Computed properties of Mg6CoNiAu4 (I4/mmm)

This crystal was derived from Mg3IrAu2 (P4/mmm) by replacing Ir by Ni, then replacing 50% of the Ni by Co in an ordered pattern.

How was it computed?
The geometry is from r2SCAN (VASP, 450 eV cutoff) under symmetry constraints. Single-point runs followed with MVS (VASP). Values from PBEsol (VASP) and the machine-learned potential SevenNet-l3i5 follow a separate relaxation.

Computing times, on virtual CPUs of a shared Intel Xeon server
Method | k-points | One run
r2SCAN (VASP) | 7×7×7 | not given
r2SCAN (GPAW) | 7×7×7 | 52 min on 8 CPUs
PBEsol (VASP) | 7×7×7 | not given
MVS (VASP) | 7×7×7 | not given
SevenNet-l3i5 | n/a | under 1 s on 1 CPU
One run is the wall time to compute the 12-atom cell from scratch, at fixed geometry with those k-points, plus any analysis of its bands, orbitals and charges, which differs between methods.

r2SCAN tends to overstate a metal's moments. MVS is the meta-GGA “made very simple”, a forerunner of SCAN. The density of states is a broadened average over interpolated bands, and can be 20% or more from the value at the Fermi level itself. The spins were started parallel, and another order may lie lower.

Where are the atoms?
The crystal is tetragonal, I4/mmm (No. 139), with a = 4.585 Å, c = 18.660 Å. Its sites are Mg 4d (0, 1/2, 1/4), 8g (0, 1/2, 0.0765); Co 2b (0, 0, 1/2); Ni 2a (0, 0, 0); Au 4e (0, 0, 0.3371), 4e (0, 0, 0.1616).

What does the calculation predict?
Property | r2SCAN | PBEsol | SevenNet-l3i5 | MVS
Formation energy (eV/atom) | −0.397 | −0.366 | −0.392 | n/a
Spin moment per atom (μB) | 0.11 | 0.05 | n/a | 0.12
Volume per atom (Å³) | 16.34 | 16.00 | 16.85 | n/a
Bulk modulus (GPa) | n/a | n/a | 84 | n/a
Density of states within 0.4 eV of E_F (states/eV per atom) | 0.33 | 0.46 | n/a | 0.39

It has no band gap in r2SCAN. The force field EAM disagrees on the volume per atom, giving 18.31 Å³.

What is known of its stability?
At 0 K, SevenNet-l3i5 finds no imaginary vibration in a supercell of 48 atoms.